Relaxed structures: Ba2Ir3Pt

The Ir and Pt atoms of Ba2Ir3Pt were arranged in different patterns on the sites that they share. All patterns used one cell of 12 atoms with 8 of these sites, and the atoms and the lattice relaxed.

Ba2Ir3Pt (R-3m), relaxed in r2SCAN (VASP):
{"group": "R-3m", "cell": {"a": 5.528, "c": 13.976}, "sites": [["Ba", "6c", 0, 0, 0.3764], ["Ir", "9d", 0, 0.5, 0.5], ["Pt", "3a", 0, 0, 0]]}

Ba2Ir3Pt (R-3m), relaxed in PBEsol (Quantum ESPRESSO):
{"group": "R-3m", "cell": {"a": 5.48, "c": 13.813}, "sites": [["Ba", "6c", 0, 0, 0.3761], ["Ir", "9d", 0, 0.5, 0.5], ["Pt", "3a", 0, 0, 0]]}

Ba2Ir3Pt (C2/c), relaxed in PBEsol (Quantum ESPRESSO):
{"group": "C2/c", "cell": {"a": 9.559, "b": 5.592, "c": 9.578, "beta": 110.64}, "sites": [["Ba", "8f", 0.188, 0.2558, 0.3122], ["Ir", "4a", 0, 0, 0], ["Ir", "4c", 0.25, 0.25, 0], ["Ir", "4e", 0, 0.2365, 0.75], ["Pt", "4b", 0, 0.5, 0]]}

Ba2Ir3Pt (Cm), relaxed in PBEsol (Quantum ESPRESSO):
{"group": "Cm", "cell": {"a": 9.648, "b": 5.446, "c": 9.672, "beta": 109.32}, "sites": [["Ba", "2a", 0.2466, 0.5, 0.2485], ["Ba", "2a", 0.2521, 0, 0.7478], ["Ba", "2a", 0.3732, 0, 0.122], ["Ba", "2a", 0.3764, 0.5, 0.6227], ["Ir", "2a", 0.0687, 0.5, 0.6905], ["Ir", "2a", 0.3104, 0.5, 0.9319], ["Ir", "4b", 0.0607, 0.2448, 0.9319], ["Ir", "4b", 0.0624, 0.2492, 0.4403], ["Pt", "2a", 0.0578, 0, 0.1854], ["Pt", "2a", 0.3124, 0, 0.4383]]}

Ba2Ir3Pt (C2/m), relaxed in PBEsol (Quantum ESPRESSO):
{"group": "C2/m", "cell": {"a": 9.578, "b": 5.572, "c": 9.605, "beta": 110.78}, "sites": [["Ba", "4i", 0.0602, 0.5, 0.1883], ["Ba", "4i", 0.0645, 0, 0.6874], ["Ir", "2a", 0, 0, 0], ["Ir", "2d", 0, 0.5, 0.5], ["Ir", "4f", 0.25, 0.25, 0.5], ["Ir", "4i", 0.245, 0, 0.2536], ["Pt", "4e", 0.25, 0.25, 0]]}
